Relaxed structures: HfSn3S2Se6

In HfSn3S2Se6, one S atom in 4 was replaced by P, Cl or Te. All runs used one cell of 24 atoms, in which the atoms and the lattice relaxed.

HfSn3S2Se6 (P2/m), relaxed in r2SCAN+D3(BJ):
{"group": "P2/m", "cell": {"a": 6.557, "b": 3.761, "c": 12.34, "beta": 90.7}, "sites": [["Hf", "1h", 0.5, 0.5, 0.5], ["S", "2n", 0.1705, 0.5, 0.115], ["Se", "2m", 0.3311, 0, 0.8708], ["Se", "2m", 0.3386, 0, 0.3718], ["Se", "2n", 0.169, 0.5, 0.6278], ["Sn", "1a", 0, 0, 0], ["Sn", "1c", 0, 0, 0.5], ["Sn", "1e", 0.5, 0.5, 0]]}

HfSn3S2Se6 (P2/m), relaxed in rVV10:
{"group": "P2/m", "cell": {"a": 6.723, "b": 3.849, "c": 12.069, "beta": 90.69}, "sites": [["Hf", "1h", 0.5, 0.5, 0.5], ["S", "2n", 0.1708, 0.5, 0.12], ["Se", "2m", 0.3306, 0, 0.8648], ["Se", "2m", 0.341, 0, 0.3675], ["Se", "2n", 0.1749, 0.5, 0.6332], ["Sn", "1a", 0, 0, 0], ["Sn", "1c", 0, 0, 0.5], ["Sn", "1e", 0.5, 0.5, 0]]}

HfSn3S2Se6 (P2/m), relaxed in r2SCAN+rVV10:
{"group": "P2/m", "cell": {"a": 6.559, "b": 3.762, "c": 12.349, "beta": 90.7}, "sites": [["Hf", "1h", 0.5, 0.5, 0.5], ["S", "2n", 0.1705, 0.5, 0.1152], ["Se", "2m", 0.3311, 0, 0.8707], ["Se", "2m", 0.3386, 0, 0.3718], ["Se", "2n", 0.1692, 0.5, 0.6279], ["Sn", "1a", 0, 0, 0], ["Sn", "1c", 0, 0, 0.5], ["Sn", "1e", 0.5, 0.5, 0]]}

P substituting for S in HfSn3S2Se6 (P2/m), 1 in 4, spin-polarized, relaxed in r2SCAN+D3(BJ):
24
Lattice="0 7.5824 0 -6.6142 3.7912 -0.0598 0.1124 -3.7912 12.0676" pbc="T T T"
Sn -3.292 5.687 -0.02
S -1.103 1.896 1.366
S -1.12 5.687 1.386
Se -4.402 3.791 1.532
Se -4.402 7.582 1.532
Se -5.447 1.896 4.44
Se -5.454 5.687 4.427
Se -2.22 0.011 4.473
Se -2.22 3.78 4.473
Sn 0.04 0.001 6.037
Sn 0.04 3.791 6.037
Hf -3.259 5.687 6.014
Hf -3.276 1.896 6.052
Se -1.058 1.896 7.603
Se -4.337 3.808 7.588
Se -1.066 5.687 7.593
Se -4.337 7.565 7.588
Se -2.079 0.016 10.442
Se -2.079 3.775 10.442
S -5.353 1.896 10.594
P -5.348 5.687 10.649
Sn -3.144 -1.896 11.999
Sn -6.498 0.018 11.956
Sn -6.498 3.773 11.956

P substituting for S in HfSn3S2Se6 (P2/m), 1 in 4, spin-polarized, relaxed in rVV10:
24
Lattice="0 7.7595 0 -6.7767 3.8798 -0.0839 0.1617 -3.8798 11.7872" pbc="T T T"
Sn -3.375 5.82 0.012
S -1.144 1.94 1.36
S -1.159 5.82 1.435
Se -4.521 3.88 1.588
Se -4.521 7.76 1.588
Se -5.513 1.94 4.248
Se -5.513 5.82 4.215
Se -2.272 0.015 4.303
Se -2.272 3.865 4.303
Sn 0.069 0.007 5.886
Hf -3.333 1.94 5.898
Sn 0.069 3.873 5.886
Hf -3.302 5.82 5.861
Se -4.394 3.907 7.445
Se -4.394 7.732 7.445
Se -1.087 1.94 7.486
Se -1.095 5.82 7.476
Se -2.094 0.029 10.129
Se -2.094 3.85 10.129
S -5.422 1.94 10.286
P -5.434 5.82 10.264
Sn -6.6 3.886 11.643
Sn -6.6 7.753 11.643
Sn -3.217 5.82 11.7

P substituting for S in HfSn3S2Se6 (P2/m), 1 in 4, spin-polarized, relaxed in r2SCAN+rVV10:
24
Lattice="0 7.5858 0 -6.6176 3.7929 -0.0595 0.1118 -3.7929 12.0723" pbc="T T T"
Sn -3.293 5.689 -0.019
S -1.103 1.896 1.369
S -1.121 5.689 1.389
Se -4.404 3.793 1.536
Se -4.404 7.586 1.536
Se -5.45 1.896 4.441
Se -5.456 5.689 4.427
Se -2.222 0.012 4.474
Se -2.222 3.781 4.474
Sn 0.039 0.001 6.039
Sn 0.039 3.792 6.039
Hf -3.261 5.689 6.016
Hf -3.279 1.896 6.053
Se -1.06 1.896 7.607
Se -4.339 3.81 7.592
Se -1.068 5.689 7.598
Se -4.339 7.569 7.592
Se -2.08 0.016 10.445
Se -2.08 3.777 10.445
S -5.355 1.896 10.597
P -5.35 5.689 10.65
Sn -3.145 -1.896 12.004
Sn -6.502 0.017 11.962
Sn -6.502 3.775 11.962

Cl substituting for S in HfSn3S2Se6 (P2/m), 1 in 4, relaxed in r2SCAN+D3(BJ):
24
Lattice="0 7.5676 0 -6.6075 3.7838 0.0055 0.0008 -3.7838 12.2302" pbc="T T T"
Sn -0.051 0.081 0.074
Sn -3.206 1.892 0.07
Sn -0.051 3.703 0.074
S -1.055 5.676 1.385
S -1.101 1.892 1.544
Se -4.44 3.765 1.568
Se -4.44 7.587 1.568
Se -2.255 -0.003 4.538
Se -5.486 1.892 4.542
Se -2.255 3.786 4.538
Se -5.479 5.676 4.541
Hf -3.304 1.892 6.105
Sn -6.605 3.783 6.111
Hf -3.3 5.676 6.115
Sn -6.605 7.569 6.111
Se -1.122 1.892 7.675
Se -4.351 3.782 7.68
Se -1.117 5.676 7.675
Se -4.351 7.569 7.68
Se -2.162 -0.015 10.632
Se -2.162 3.799 10.632
Cl -5.518 5.676 10.723
S -5.556 1.892 10.821
Sn -3.307 1.892 12.195

Cl substituting for S in HfSn3S2Se6 (P2/m), 1 in 4, relaxed in rVV10:
24
Lattice="0 7.7423 0 -6.7799 3.8712 0.0086 -0.005 -3.8712 11.9856" pbc="T T T"
Sn -0.055 0.083 0.082
Sn -3.288 1.936 0.075
Sn -0.055 3.788 0.082
S -1.088 5.807 1.421
S -1.133 1.936 1.575
Se -4.562 3.851 1.614
Se -4.562 7.762 1.614
Se -2.344 -0.005 4.391
Se -5.604 1.936 4.392
Se -2.344 3.877 4.391
Se -5.589 5.807 4.391
Hf -3.393 1.936 5.983
Sn -6.78 3.869 5.988
Hf -3.387 5.807 5.999
Sn -6.78 7.744 5.988
Se -1.186 1.936 7.578
Se -4.441 3.867 7.58
Se -1.176 5.807 7.581
Se -4.441 7.746 7.58
Se -2.217 -0.013 10.347
Se -2.217 3.884 10.347
Cl -5.666 5.807 10.446
S -5.704 1.936 10.551
Sn -3.403 1.936 11.949

Cl substituting for S in HfSn3S2Se6 (P2/m), 1 in 4, relaxed in r2SCAN+rVV10:
24
Lattice="0 7.5701 0 -6.6089 3.7851 0.0046 0.0025 -3.7851 12.2328" pbc="T T T"
Sn -0.051 0.081 0.074
Sn -3.207 1.893 0.069
Sn -0.051 3.704 0.074
S -1.056 5.678 1.387
S -1.102 1.893 1.546
Se -4.44 3.766 1.57
Se -4.44 7.589 1.57
Se -2.255 -0.003 4.538
Se -5.486 1.893 4.541
Se -2.255 3.788 4.538
Se -5.479 5.678 4.54
Hf -3.304 1.893 6.107
Sn -6.606 3.784 6.111
Hf -3.3 5.678 6.117
Sn -6.606 7.571 6.111
Se -1.122 1.893 7.678
Se -4.352 3.783 7.682
Se -1.117 5.678 7.678
Se -4.352 7.572 7.682
Se -2.161 -0.015 10.632
Se -2.161 3.8 10.632
Cl -5.517 5.678 10.723
S -5.554 1.893 10.821
Sn -3.305 1.893 12.197

Te substituting for S in HfSn3S2Se6 (P2/m), 1 in 4, relaxed in r2SCAN+D3(BJ):
24
Lattice="0 7.5786 0 -6.609 3.7893 -0.0441 0.0839 -3.7893 12.4875" pbc="T T T"
Sn -3.308 5.684 0.043
Sn -0.018 0.024 0.078
Sn -3.281 1.895 0.069
Sn -0.018 3.766 0.078
S -1.12 1.895 1.499
S -1.125 5.684 1.478
Se -4.416 3.792 1.636
Se -4.416 7.576 1.636
Se -2.192 -0.007 4.609
Se -5.47 1.895 4.597
Se -2.192 3.796 4.609
Se -5.462 5.684 4.611
Hf -3.257 1.895 6.135
Sn -6.561 3.788 6.173
Hf -3.25 5.684 6.174
Sn -6.561 7.579 6.173
Se -4.299 3.779 7.728
Se -4.299 7.589 7.728
Se -1.086 1.895 7.758
Se -1.064 5.684 7.777
Te -5.408 5.684 10.711
Se -2.121 -0.011 10.963
Se -2.121 3.8 10.963
S -5.422 1.895 11.118

Te substituting for S in HfSn3S2Se6 (P2/m), 1 in 4, relaxed in rVV10:
24
Lattice="0 7.7547 0 -6.7889 3.8774 -0.044 0.0881 -3.8774 12.1787" pbc="T T T"
Sn -3.401 5.816 0.039
Sn -0.025 0.026 0.074
Sn -3.367 1.939 0.065
Sn -0.025 3.851 0.074
S -1.154 1.939 1.524
S -1.165 5.816 1.505
Se -4.543 3.883 1.671
Se -4.543 7.749 1.671
Se -2.268 -0.004 4.439
Se -5.572 1.939 4.421
Se -2.268 3.881 4.439
Se -5.566 5.816 4.431
Hf -3.34 1.939 5.984
Sn -6.737 3.877 6.024
Hf -3.329 5.816 6.017
Sn -6.737 7.756 6.024
Se -1.159 1.939 7.637
Se -4.393 3.87 7.592
Se -4.393 7.762 7.592
Se -1.134 5.816 7.659
Te -5.548 5.816 10.377
Se -2.176 -0.009 10.612
Se -2.176 3.887 10.612
S -5.568 1.939 10.778

Te substituting for S in HfSn3S2Se6 (P2/m), 1 in 4, relaxed in r2SCAN+rVV10:
24
Lattice="0 7.5804 0 -6.6106 3.7902 -0.0429 0.0815 -3.7902 12.4947" pbc="T T T"
Sn -3.309 5.685 0.043
Sn -0.018 0.024 0.078
Sn -3.282 1.895 0.071
Sn -0.018 3.766 0.078
S -1.12 1.895 1.502
S -1.126 5.685 1.481
Se -4.416 3.794 1.639
Se -4.416 7.577 1.639
Se -2.194 -0.007 4.611
Se -5.471 1.895 4.6
Se -2.194 3.797 4.611
Se -5.463 5.685 4.614
Hf -3.259 1.895 6.138
Sn -6.564 3.789 6.179
Hf -3.252 5.685 6.178
Sn -6.564 7.581 6.179
Se -4.301 3.78 7.735
Se -4.301 7.591 7.735
Se -1.089 1.895 7.764
Se -1.067 5.685 7.784
Te -5.413 5.685 10.716
Se -2.124 -0.012 10.968
Se -2.124 3.802 10.968
S -5.427 1.895 11.123
